Relaxed structures: PdTeSe

Films of PdTeSe with (010) faces were cut to different thicknesses. Each has the bulk's composition, and bare surfaces. Indices refer to the conventional cell of the ordered crystal (C2/m). On the hexagonal axes of the simpler crystal in which Se and Te aren't told apart, (010) is of the type {11-20}. The in-plane lattice was held at the bulk's, and all atoms relaxed.

PdTeSe (C2/m), relaxed in PBE (VASP):
{"group": "C2/m", "cell": {"a": 11.996, "b": 3.953, "c": 6.862, "beta": 122.88}, "sites": [["Pd", "4i", 0.2477, 0, 0.2578], ["Se", "4i", 0.1199, 0.5, 0.2967], ["Te", "4i", 0.1156, 0, 0.7917]]}

The (010) surface of PdTeSe (C2/m), 4.0 Å film, relaxed in PBE (VASP):
12
Lattice="10.081 -0.0009 0 -0.2378 6.8583 0 0 0 14.9765" pbc="T T F"
Se 9.019 1.966 6.183
Se 0.824 4.891 6.183
Te 4.069 1.792 7.074
Te 5.774 5.066 7.074
Pd 7.568 0.275 7.279
Pd 2.275 6.582 7.279
Pd 7.435 3.152 7.697
Pd 2.408 3.705 7.697
Te 0.853 1.637 7.902
Te 8.99 5.22 7.902
Se 5.983 1.462 8.793
Se 3.86 5.396 8.793

The (010) surface of PdTeSe (C2/m), 5.9 Å film, relaxed in PBE (VASP):
18
Lattice="10.081 -0.0009 0 -0.2378 6.8583 0 0 0 16.9529" pbc="T T F"
Te 3.841 1.375 6.61
Te 6.002 5.483 6.61
Se 8.854 1.289 6.677
Pd 7.439 3.307 6.704
Pd 2.405 3.55 6.704
Se 0.989 5.568 6.677
Pd 7.574 0.032 8.476
Te 0.888 2.132 8.476
Se 5.936 2.071 8.476
Te 8.955 4.726 8.476
Se 3.907 4.787 8.476
Pd 2.27 6.826 8.476
Pd 7.439 3.307 10.248
Pd 2.405 3.55 10.248
Se 8.854 1.289 10.276
Te 3.841 1.375 10.343
Te 6.002 5.483 10.343
Se 0.989 5.568 10.276

The (010) surface of PdTeSe (C2/m), 7.9 Å film, relaxed in PBE (VASP):
24
Lattice="10.081 -0.0009 0 -0.2378 6.8583 0 0 0 18.9294" pbc="T T F"
Se 8.944 1.373 6.697
Te 3.986 1.483 6.716
Te 5.857 5.374 6.716
Se 0.9 5.485 6.697
Pd 7.384 3.266 6.802
Pd 2.46 3.592 6.802
Pd 7.558 0.056 8.405
Te 0.994 2.099 8.418
Te 8.849 4.759 8.418
Pd 2.285 6.802 8.405
Se 6.008 2.053 8.586
Se 3.835 4.804 8.586
Se 8.995 1.375 10.343
Se 0.848 5.483 10.343
Te 3.928 1.33 10.511
Pd 7.444 3.372 10.524
Pd 2.399 3.485 10.524
Te 5.916 5.527 10.511
Pd 7.619 0.162 12.127
Pd 2.224 6.695 12.127
Te 0.936 1.946 12.214
Se 6.059 2.055 12.233
Se 3.784 4.802 12.233
Te 8.907 4.912 12.214
